Relaxed structures: Ca2MgSe3

In Ca2MgSe3, one Se atom in 15 (site 2 of 2) was replaced by P, S or As. All runs used one cell of 30 atoms, in which the atoms and the lattice relaxed.

Ca2MgSe3 (Immm), relaxed in r2SCAN:
{"group": "Immm", "cell": {"a": 4.075, "b": 5.841, "c": 12.247}, "sites": [["Ca", "4i", 0, 0, 0.3324], ["Mg", "2a", 0, 0, 0], ["Se", "2d", 0, 0.5, 0], ["Se", "4j", 0, 0.5, 0.3447]]}

P substituting for Se (site 2 of 2) in Ca2MgSe3 (Immm), 1 in 15, relaxed in r2SCAN:
30
Lattice="6.1254 2.9234 -6.0938 6.1254 2.9234 6.0938 8.161 -5.8339 0" pbc="T T T"
Se 12.272 -2.908 -4.2
Se 8.169 2.915 -4.2
Ca 8.179 -0.025 -4.054
Ca 12.242 0.014 -4.049
Ca 10.178 -2.907 -2.096
Ca 6.129 2.922 -2.046
Ca 10.208 2.926 -2.045
Se 6.129 0 -1.897
Se 10.219 0.01 -1.879
Se 14.288 0.009 -1.895
Mg 8.162 -5.826 -0.005
Se 4.094 -2.888 -0.017
Se 8.163 -2.914 -0.004
Se 12.231 -2.941 -0.017
Mg 4.082 0.003 0
Mg 8.164 -0.002 -0.005
Se 8.166 2.904 0.002
Se 12.25 2.948 0.002
Mg 12.3 -0.003 0.085
Mg 16.276 0.021 0.085
Se 6.121 0.014 1.894
Se 10.179 0.003 1.893
P 14.288 0.009 1.86
Ca 10.209 -2.919 2.045
Ca 14.272 -2.88 2.04
Ca 10.208 2.926 2.046
Ca 8.161 0.006 4.048
Ca 12.273 0.002 3.998
Se 12.232 -2.915 4.215
Se 8.162 2.929 4.196

P substituting for Se (site 2 of 2) in Ca2MgSe3 (Immm), 1 in 15, relaxed in PBEsol:
30
Lattice="6.0768 2.893 -6.0341 6.0768 2.893 6.0341 8.0964 -5.7733 0" pbc="T T T"
Se 12.175 -2.877 -4.155
Se 8.104 2.88 -4.154
Ca 8.117 -0.032 -4.012
Ca 12.146 0.015 -4.008
Ca 10.095 -2.877 -2.081
Ca 6.08 2.892 -2.028
Ca 10.127 2.895 -2.027
Se 6.08 0 -1.884
Se 10.144 0.01 -1.861
Se 14.175 0.009 -1.885
Mg 8.098 -5.766 -0.006
Se 4.064 -2.857 -0.02
Se 8.098 -2.884 -0.005
Se 12.132 -2.911 -0.02
Mg 4.05 0.003 -0.002
Mg 8.099 -0.002 -0.006
Se 8.1 2.873 0.002
Se 12.153 2.918 0.002
Mg 12.21 0 0.087
Mg 16.14 0.018 0.087
Se 6.072 0.018 1.88
Se 10.098 0.002 1.879
P 14.175 0.009 1.858
Ca 10.127 -2.89 2.026
Ca 14.156 -2.843 2.022
Ca 10.127 2.895 2.027
Ca 8.096 0.006 4.006
Ca 12.178 0.002 3.954
Se 8.097 2.898 4.15
Se 12.129 -2.885 4.173

S substituting for Se (site 2 of 2) in Ca2MgSe3 (Immm), 1 in 15, relaxed in r2SCAN:
30
Lattice="6.0971 2.9102 -6.1073 6.0971 2.9102 6.1073 8.1298 -5.8212 0" pbc="T T T"
Se 12.182 -2.907 -4.212
Se 8.125 2.889 -4.215
Ca 8.136 -0.059 -4.064
Ca 12.191 0.011 -4.056
Ca 10.135 -2.903 -2.079
Ca 6.094 2.903 -2.054
Ca 10.162 2.91 -2.054
Se 6.098 -0.009 -1.901
Se 10.159 0 -1.897
Se 14.227 -0.001 -1.884
Se 8.13 -2.911 0
Se 12.188 -2.896 -0.008
Mg 4.065 0 0.004
Mg 8.133 -0.001 -0.004
Mg 12.251 -0.007 0.048
Mg 16.202 0.006 0.048
Se 8.125 2.931 0.001
Se 12.199 2.889 0.001
Se 6.102 0.021 1.892
Se 10.174 -0.004 1.895
S 14.227 -0.001 1.91
Ca 14.221 -2.852 2.043
Ca 10.162 2.91 2.046
Ca 10.166 -2.923 2.051
Ca 12.222 -0.009 4.029
Ca 8.132 0.006 4.054
Se 12.198 -2.911 4.21
Se 8.129 2.918 4.207
Mg 14.223 -2.91 6.104
Se 10.169 -0.015 6.1

S substituting for Se (site 2 of 2) in Ca2MgSe3 (Immm), 1 in 15, relaxed in PBEsol:
30
Lattice="6.0484 2.8813 -6.0503 6.0484 2.8813 6.0503 8.065 -5.7633 0" pbc="T T T"
Se 12.085 -2.877 -4.168
Se 8.06 2.857 -4.17
Ca 8.073 -0.061 -4.025
Ca 12.094 0.013 -4.017
Ca 10.052 -2.874 -2.063
Ca 6.045 2.874 -2.037
Ca 10.081 2.881 -2.037
Se 6.05 -0.009 -1.889
Se 10.083 0 -1.881
Se 14.113 -0.001 -1.873
Se 8.065 -2.882 0
Se 12.089 -2.871 -0.009
Mg 4.032 0 0.004
Mg 8.068 0.002 -0.003
Mg 12.154 -0.007 0.048
Mg 16.073 0.006 0.048
Se 8.06 2.899 0.001
Se 12.102 2.863 0.001
Mg 12.093 5.76 -0.003
Se 6.053 0.024 1.88
Se 10.093 -0.005 1.883
S 14.113 -0.001 1.9
Ca 10.084 -2.896 2.034
Ca 14.105 -2.821 2.026
Ca 10.081 2.881 2.03
Ca 8.068 0.007 4.013
Ca 12.127 -0.009 3.987
Se 12.095 -2.882 4.169
Se 8.063 2.89 4.162
Se 10.089 -0.012 6.041

As substituting for Se (site 2 of 2) in Ca2MgSe3 (Immm), 1 in 15, spin-polarized, relaxed in r2SCAN:
30
Lattice="6.1687 2.9318 -6.0687 6.1687 2.9318 6.0687 8.2243 -5.8622 0" pbc="T T T"
Se 12.396 -2.917 -4.168
Se 8.221 2.945 -4.172
Ca 8.222 0.015 -4.052
Ca 12.347 0.01 -4.029
Ca 10.306 -2.937 -2.075
Ca 6.185 2.924 -2.008
Ca 10.281 2.932 -2.043
Se 6.171 -0.001 -1.895
Se 10.287 -0.007 -1.894
Se 14.393 0.001 -1.76
Se 12.315 -2.978 -0.005
Se 4.134 -2.883 -0.005
Se 8.225 -2.931 -0.037
Mg 4.112 0 0
Mg 8.208 0.013 -0.01
Mg 12.22 -0.027 0.043
Mg 16.566 0.029 0.043
Se 8.247 2.88 -0.001
Se 12.315 2.984 -0.001
As 14.393 0.001 1.778
Se 6.172 -0.013 1.897
Se 10.222 -0.013 1.9
Ca 10.271 -2.94 2.04
Ca 6.171 2.917 2.017
Ca 10.281 2.932 2.041
Ca 12.312 0.007 3.994
Ca 8.209 0.008 4.06
Se 12.331 -2.923 4.175
Se 8.223 2.933 4.174
Mg 6.186 2.92 6.059

As substituting for Se (site 2 of 2) in Ca2MgSe3 (Immm), 1 in 15, spin-polarized, relaxed in PBEsol:
30
Lattice="6.1004 2.8929 -6.0289 6.1004 2.8929 6.0289 8.1422 -5.8033 0" pbc="T T T"
Se 12.258 -2.904 -4.141
Se 8.137 2.9 -4.145
Ca 8.137 0.007 -4.01
Ca 12.21 -0.011 -4.003
Ca 10.183 -2.909 -2.06
Ca 6.111 2.893 -2.01
Ca 10.169 2.889 -2.026
Se 6.103 -0.006 -1.88
Se 10.178 -0.01 -1.877
Se 14.24 -0.012 -1.84
Se 4.083 -2.875 -0.006
Se 8.14 -2.905 -0.021
Se 12.196 -2.936 -0.006
Mg 0.009 0.005 -0.006
Mg 4.069 -0.004 0.002
Mg 8.128 -0.012 -0.006
Mg 12.158 -0.011 0.043
Mg 16.322 -0.014 0.043
Se 8.146 2.854 0
Se 12.192 2.924 0
As 14.24 -0.012 1.813
Se 6.101 -0.014 1.884
Se 10.122 -0.014 1.888
Ca 10.17 -2.906 2.026
Ca 6.101 2.878 2.018
Ca 10.169 2.889 2.029
Ca 8.127 -0.008 4.019
Ca 12.197 -0.008 3.969
Se 8.135 2.891 4.149
Se 12.202 -2.907 4.152
